Computed properties of MoMn3B4 (Pm)

The starting structure is a calculated one, made by putting other elements into a structure from the Materials Project or the Crystallography Open Database and relaxing it with the learned potential PET-OMat.

The geometry is from PBEsol (VASP, 520 eV cutoff) under symmetry constraints. Single-point runs followed with r2SCAN (Quantum ESPRESSO) and MGGAC (VASP). Values from the machine-learned potential PET-OMat-S follow a separate relaxation.

Computing times, on virtual CPUs of a shared Intel Xeon server
Method | k-points | One run
PBEsol (VASP) | 9×12×7 | not given
r2SCAN (Quantum ESPRESSO) | 9×12×7 | 11 min on 16 CPUs
MGGAC (VASP) | 9×12×7 | not given
RPA@PBEsol (VASP) | n/a | not given
PET-OMat-S | n/a | under 1 s on 1 CPU
PBEsol+DMFT (w2dynamics) | 12×8×6 | not given
One run is the wall time to compute the 8-atom cell from scratch, at fixed geometry with those k-points, plus any analysis of its bands, orbitals and charges, which differs between methods. The RPA's time for a cell covers about twenty starts of its program, on the primitive cell and several k-meshes, which count as one run. DMFT's k-points and times are for primitive cells, which can have fewer atoms, and one run covers its bands and all the iterations of its loop.

The formation energy's elemental references include antiferromagnetic fcc Mn. MGGAC is a meta-GGA whose exchange comes from a model hole and depends on the kinetic energy density alone. The density of states is a broadened average over interpolated bands, and can be 20% or more from the value at the Fermi level itself. The spins were started parallel, and another order may lie lower.

The crystal is monoclinic (Pm). Its primitive cell in POSCAR format:
MoMn3B4
1.0
4.209 0 0.0034
0 2.9866 0
-0.0952 0 5.5389
B Mn Mo
4 3 1
Direct
0.5034 0 0.1521
0.2472 0 0.6349
0.7219 0.5 0.2245
0.02 0.5 0.6962
0.7481 0 0.504
0.5046 0.5 0.8502
0.2489 0.5 0.3568
0.9992 0 0.0013

At 0 K, PET-OMat-S finds no imaginary vibration in a supercell of 32 atoms. The RPA's numerical error is about 5 meV per atom in a crystal with a clear gap and 15 in one without (40 in a magnetic metal), or at times three times that, so it doesn't resolve smaller differences. Its formation energies count from magnetic elements whose own energies can be 0.1 to 0.2 eV per atom off. In RPA@PBEsol (VASP), at the PBEsol geometry and so with some strain energy, this crystal's formation energy from the elements is −0.430 eV/atom.

Property | Method and value
Formation energy (eV/atom) | PBEsol gives −0.503, PET-OMat-S gives −0.481
Spin moment per atom (μB) | PBEsol gives 0.70, r2SCAN gives 0.93, MGGAC gives 0.91
Volume per atom (Å³) | PBEsol gives 8.70, PET-OMat-S gives 8.99
Bulk modulus (GPa) | PET-OMat-S gives 245
Density of states at E_F (states/eV per atom) | PBEsol gives 0.61, r2SCAN gives 0.24, MGGAC gives 0.25

It has no band gap in PBEsol, and the states at the Fermi level are mainly Mn d. Dynamical mean-field theory (PBEsol+DMFT in w2dynamics; U = 6 eV and J = 0.76 eV on Mn d; U = 3.2 eV and J = 0.53 eV on Mo d) describes the paramagnet at 600 K. Such results depend on U and J. The paramagnet is a bad metal, in which d electrons of Mn scatter too strongly to form quasiparticles, so it has no mass enhancement. It has unscreened d moments of up to 1.6 μB.